Crystal record: Be2CdZnTe4 (P3m1)

Be2CdZnTe4 was built from Be2HgZnTe4 (P3m1; itself made from ZnTe by substitution) by replacing Hg by Cd.

HSE06: hybrid DFT (our DFT code), gave the structure
r2SCAN: meta-GGA DFT (our DFT code), relaxed for itself
HISS+SOC: hybrid DFT (our DFT code), relaxed for itself
PBEsol+U: plane-wave DFT (our DFT code; an effective U of 7.5 eV on Zn d (orthogonalised atomic orbitals)), relaxed for itself

Computing times, on virtual CPUs of a shared AMD EPYC server
Method | k-points | One run
HSE06 (our DFT code) | 7×7×2 | 92 s on 2 CPUs
r2SCAN (our DFT code) | 7×7×2 | 39 s on 1 CPU
PBEsol+U (our DFT code) | 7×7×2 | 15 s on 1 CPU
MGGAC (VASP) | 7×7×2 | not given
r2SCAN+D3(BJ) (GPAW) | 7×7×2 | not given
HISS+SOC (our DFT code) | 4×4×1 | 3.2 min on 2 CPUs
One run is the wall time to compute the 8-atom cell from scratch, at fixed geometry with those k-points, plus any analysis of its bands, orbitals and charges, which differs between methods. Semilocal runs correct the energies, forces and stresses of HISS+SOC (our DFT code) for a coarse k-mesh, and a single run's time leaves them out.

HISS is a doubly range-separated hybrid on PBE, with exact exchange only at middle range.

The crystal is trigonal (P3m1). Its primitive cell in extended XYZ format, in Å:
8
Lattice="4.2058 0 0 -2.1029 3.6423 0 0 0 14.1184" pbc="T T T"
Be 2.103 1.214 3.753
Be 0 2.428 6.969
Zn 2.103 1.214 10.391
Te 0 2.428 3
Te 2.103 1.214 6.206
Te 0 2.428 9.407
Te 2.103 1.214 13.02
Cd 0 2.428 0.199

Be has 4 Te at 2.44 to 2.55 Å; Zn has 4 Te at 2.62 to 2.63 Å; Cd has 4 Te at 2.75 to 2.80 Å.

Property | HSE06 | r2SCAN | HISS+SOC | PBEsol+U
Band gap (eV) | 2.14 | 1.75 | 2.06 | 1.31
Formation energy (eV/atom) | −0.475 | −0.444 | n/a | n/a
Volume per atom (Å³) | 27.03 | 27.11 | 26.79 | 26.39
Mean static permittivity | n/a | n/a | n/a | 9.9
Bulk modulus (GPa) | n/a | n/a | 52 | 50
Harmonic-mean electron mass (m_e) | n/a | 0.376 | 0.371 | 0.375
Harmonic-mean hole mass (m_e) | n/a | 0.38 | 0.31 | 0.33

In HSE06 the gap is indirect. Local-orbital LDA in the program GPAW disagrees on the harmonic-mean electron mass, giving 0.125 m_e. PBEsol in the program VASP disagrees on the formation energy, giving −0.300 eV/atom.

At 0 K, HSE06 finds no imaginary vibration at the zone centre.